Computed properties of Ni2AuCu3 (P4/mmm)

This crystal was modelled from Pd2AuCu3 (P4/mmm) by replacing Pd by Ni.

Method
We optimised the atoms and lattice with plane-wave r2SCAN in our DFT code, keeping the symmetry. For comparison we relaxed it with the hybrid HSE06 (our DFT code), PBEsol (our DFT code) and the machine-learned potential MACE-MPA-0.

Computing times, on virtual CPUs of a shared AMD EPYC server
Method | k-points | One run
r2SCAN (our DFT code) | 12×12×4 | 43 s on 1 CPU
PBEsol (our DFT code) | 12×12×4 | 30 s on 1 CPU
SCAN (GPAW) | 12×12×4 | not given
HSE06 (our DFT code) | 10×10×3 | 48 s on 4 CPUs
MACE-MPA-0 | n/a | under 1 s on 1 CPU
One run is the wall time to compute the 6-atom cell from scratch, at fixed geometry with those k-points, plus any analysis of its bands, orbitals and charges, which differs between methods.

The properties listed below are for a state with no moment on Ni. HSE06 tends to make a metal's bands too wide and its moments too large, so a GGA is often nearer to measurement. The density of states is a broadened average over interpolated bands, and can be 20% or more from the value at the Fermi level itself. A review of the runs doubts the density of states from r2SCAN (our DFT code), PBEsol (our DFT code), optPBE-vdW (VASP) and SCAN (GPAW), as the average over energy may be far from the value at the Fermi level itself, and can even change the other way.

Structure
The crystal is tetragonal, P4/mmm (No. 123), with a = 2.900 Å, c = 8.616 Å. Its sites are Cu 1c (1/2, 1/2, 0), 2h (1/2, 1/2, 0.304); Ni 2g (0, 0, 0.152); Au 1b (0, 0, 1/2).

Properties
Formation energy (eV/atom): r2SCAN gives 0.065, HSE06 gives 0.101, PBEsol gives 0.042, MACE-MPA-0 gives 0.049
Volume per atom (Å³): r2SCAN gives 12.08, HSE06 gives 12.34, PBEsol gives 11.92, MACE-MPA-0 gives 12.66
Bulk modulus (GPa): HSE06 gives 155, PBEsol gives 188
Density of states at E_F (states/eV per atom): r2SCAN gives 0.65, HSE06 gives 0.24, PBEsol gives 0.69
Shear modulus (GPa): HSE06 gives 45
Highest phonon at Γ (cm⁻¹): r2SCAN gives 260, HSE06 gives 250, PBEsol gives 265, MACE-MPA-0 gives 230

It has no band gap in r2SCAN, and the states at the Fermi level are mainly Ni d. It has none in HSE06 either.

Stability
At 0 K, r2SCAN finds no imaginary vibration at the zone centre, though optPBE-vdW in the program VASP finds almost no stiffness against one strain. In r2SCAN it is unstable against its elements.